Crystal record: SrCa3Ag2Pd2 (P-4m2)

SrCa3Ag2Pd2 was built from SrCa3Pd4 (P4/mmm) by replacing 50% of the Pd by Ag in an ordered pattern.

How was it computed?
r2SCAN: meta-GGA DFT (VASP), gave the structure
HSE06: hybrid DFT (VASP), at the r2SCAN geometry
PBEsol: plane-wave DFT (VASP), relaxed for itself
MACE-MPA-0: machine-learned potential, relaxed for itself

Computing times, on virtual CPUs of a shared Intel Xeon server
Method | k-points | One run
r2SCAN (VASP) | 8×8×5 | not given
r2SCAN (GPAW) | 8×8×5 | 5.1 min on 8 CPUs
PBEsol (VASP) | 8×8×5 | not given
HSE06 (VASP) | 6×6×4 | not given
MACE-MPA-0 | n/a | under 1 s on 1 CPU
One run is the wall time to compute the 8-atom cell from scratch, at fixed geometry with those k-points, plus any analysis of its bands, orbitals and charges, which differs between methods. HSE06 (VASP) takes its exact exchange from every second k-point along each axis.

HSE06 tends to make a metal's bands too wide and its moments too large, so a GGA is often nearer to measurement. The density of states is a broadened average over interpolated bands, and can be 20% or more from the value at the Fermi level itself.

What does the calculation predict?
Property | r2SCAN | HSE06 | PBEsol | MACE-MPA-0
Formation energy (eV/atom) | −0.446 | n/a | −0.418 | −0.472
Volume per atom (Å³) | 24.34 | n/a | 23.44 | 24.83
Bulk modulus (GPa) | n/a | n/a | n/a | 38
Density of states within 0.4 eV of E_F (states/eV per atom) | 0.46 | 0.37 | 0.47 | n/a

It has no band gap in r2SCAN. It has none in HSE06 either.

What is known of its stability?
At 0 K, MACE-MPA-0 finds no imaginary vibration in a supercell of 64 atoms.

Where are the atoms?
The crystal is tetragonal (P-4m2). Its primitive cell in JSON:
{"lattice_angstrom": [[5.1564, 0.0, 0.0], [0.0, 5.1564, 0.0], [0.0, 0.0, 7.3246]], "species": ["Ca", "Ca", "Ca", "Sr", "Ag", "Ag", "Pd", "Pd"], "fractional": [[0.0, 0.0, 0.5], [0.5, 0.5, 0.0], [0.5, 0.5, 0.5], [0.0, 0.0, 0.0], [0.0, 0.5, 0.2667], [0.5, 0.0, 0.7333], [0.0, 0.5, 0.7323], [0.5, 0.0, 0.2677]]}